Relaxed structures: PrAgPb

Films of PrAgPb with (10-10) faces were cut to different thicknesses. Each has the bulk's composition, and bare surfaces. The in-plane lattice was held at the bulk's, and all atoms relaxed.

PrAgPb (P63mc), spin-polarized, not the ground state, relaxed in PBEsol (our DFT code):
{"group": "P6_3mc", "cell": {"a": 4.828, "c": 7.558}, "sites": [["Ag", "2b", "1/3", "2/3", 0.1947], ["Pb", "2b", "1/3", "2/3", 0.78], ["Pr", "2a", 0, 0, 0.4985]]}

PrAgPb (P63mc), spin-polarized, not the ground state, relaxed in r2SCAN (VASP):
{"group": "P6_3mc", "cell": {"a": 4.871, "c": 7.842}, "sites": [["Ag", "2b", "1/3", "2/3", 0.1937], ["Pb", "2b", "1/3", "2/3", 0.7815], ["Pr", "2a", 0, 0, 0.498]]}

PrAgPb (P63mc), spin-polarized, not the ground state, relaxed in MS1 (VASP):
{"group": "P6_3mc", "cell": {"a": 4.866, "c": 7.899}, "sites": [["Ag", "2b", "1/3", "2/3", 0.1963], ["Pb", "2b", "1/3", "2/3", 0.7785], ["Pr", "2a", 0, 0, 0.4984]]}

The (10-10) surface of PrAgPb (P63mc), 8.4 Å film, spin-polarized, not the ground state, relaxed in PBEsol (our DFT code):
12
Lattice="4.8276 0 0 0 7.5575 0 0 0 19.9681" pbc="T T F"
Pb 0 5.513 6.433
Ag 0 2.574 6.499
Pr 2.414 7.442 7.739
Pr 2.414 3.832 7.953
Pb 0 1.555 9.194
Ag 0 5.94 9.302
Ag 2.414 2.162 10.666
Pb 2.414 5.333 10.774
Pr 0 0.053 12.015
Pr 0 3.663 12.23
Pb 2.414 1.735 13.535
Ag 2.414 6.353 13.469
